Relaxed structures: Ga4Al2N3Sb3

In Ga4Al2N3Sb3, every Al atom was replaced by B, As or In. Each began in the structure of Ga4Al2N3Sb3, and the atoms and the lattice relaxed within its symmetry.

Ga4Al2N3Sb3 (Cm), unstable to distortion according to a learned potential, relaxed in PBEsol (VASP):
{"group": "Cm", "cell": {"a": 20.59, "b": 3.192, "c": 6.784, "beta": 102.77}, "sites": [["Al", "2a", 0.0745, 0, 0.5837], ["Al", "2a", 0.2306, 0, 0.4654], ["Ga", "2a", 0.0963, 0.5, 0.2717], ["Ga", "2a", 0.2986, 0.5, 0.2783], ["Ga", "2a", 0.3896, 0.5, 0.7002], ["Ga", "2a", 0.4407, 0, 0.348], ["N", "2a", 0.0328, 0.5, 0.4863], ["N", "2a", 0.1388, 0, 0.4156], ["N", "2a", 0.3947, 0.5, 0.4141], ["Sb", "2a", 0.1523, 0, 0.9548], ["Sb", "2a", 0.2746, 0.5, 0.8479], ["Sb", "2a", 0.4766, 0, 0.984]]}

Ga4B2N3Sb3 (Cm), unstable to distortion according to a learned potential, relaxed in PBEsol (VASP):
{"group": "Cm", "cell": {"a": 18.209, "b": 3.003, "c": 7.195, "beta": 93.77}, "sites": [["B", "2a", 0.2394, 0.5, 0.488], ["B", "2a", 0.3876, 0.5, 0.5358], ["Ga", "2a", 0.0342, 0.5, 0.6042], ["Ga", "2a", 0.1596, 0, 0.3208], ["Ga", "2a", 0.1876, 0, 0.6748], ["Ga", "2a", 0.3834, 0, 0.8451], ["N", "2a", 0.0876, 0, 0.5365], ["N", "2a", 0.3131, 0.5, 0.495], ["N", "2a", 0.4266, 0, 0.5853], ["Sb", "2a", 0.0789, 0.5, 0.0084], ["Sb", "2a", 0.2557, 0, 0.0092], ["Sb", "2a", 0.4464, 0.5, 0.1468]]}

Ga4As2N3Sb3 (Cm), unstable to distortion according to a learned potential, relaxed in PBEsol (VASP):
{"group": "Cm", "cell": {"a": 19.196, "b": 3.114, "c": 7.608, "beta": 96.88}, "sites": [["As", "2a", 0.2689, 0.5, 0.5563], ["As", "2a", 0.4407, 0.5, 0.5369], ["Ga", "2a", 0.0505, 0.5, 0.2993], ["Ga", "2a", 0.1218, 0, 0.6715], ["Ga", "2a", 0.1943, 0, 0.3391], ["Ga", "2a", 0.3579, 0, 0.2462], ["N", "2a", 0.0994, 0, 0.4002], ["N", "2a", 0.3461, 0.5, 0.4175], ["N", "2a", 0.4581, 0, 0.386], ["Sb", "2a", 0.0335, 0.5, 0.9415], ["Sb", "2a", 0.2322, 0, 0.0163], ["Sb", "2a", 0.3965, 0.5, 0.9393]]}

Ga4In2N3Sb3 (Cm), unstable to distortion according to a learned potential, relaxed in r2SCAN (VASP):
{"group": "Cm", "cell": {"a": 21.72, "b": 3.302, "c": 6.924, "beta": 102.24}, "sites": [["Ga", "2a", 0.0842, 0.5, 0.2807], ["Ga", "2a", 0.309, 0.5, 0.2665], ["Ga", "2a", 0.3924, 0.5, 0.708], ["Ga", "2a", 0.4394, 0, 0.355], ["In", "2a", 0.0733, 0, 0.633], ["In", "2a", 0.2303, 0, 0.4317], ["N", "2a", 0.0265, 0.5, 0.4755], ["N", "2a", 0.1283, 0, 0.3736], ["N", "2a", 0.3971, 0.5, 0.4242], ["Sb", "2a", 0.1664, 0, 0.9684], ["Sb", "2a", 0.2811, 0.5, 0.8436], ["Sb", "2a", 0.472, 0, 0.99]]}

Ga4In2N3Sb3 (Cm), unstable to distortion according to a learned potential, relaxed in PBEsol (VASP):
{"group": "Cm", "cell": {"a": 21.508, "b": 3.281, "c": 6.856, "beta": 101.79}, "sites": [["Ga", "2a", 0.0855, 0.5, 0.2796], ["Ga", "2a", 0.308, 0.5, 0.2643], ["Ga", "2a", 0.3916, 0.5, 0.7044], ["Ga", "2a", 0.4391, 0, 0.3495], ["In", "2a", 0.0726, 0, 0.6368], ["In", "2a", 0.232, 0, 0.4419], ["N", "2a", 0.0264, 0.5, 0.4726], ["N", "2a", 0.1296, 0, 0.3752], ["N", "2a", 0.3965, 0.5, 0.4189], ["Sb", "2a", 0.1654, 0, 0.9785], ["Sb", "2a", 0.2798, 0.5, 0.8453], ["Sb", "2a", 0.4735, 0, 0.983]]}
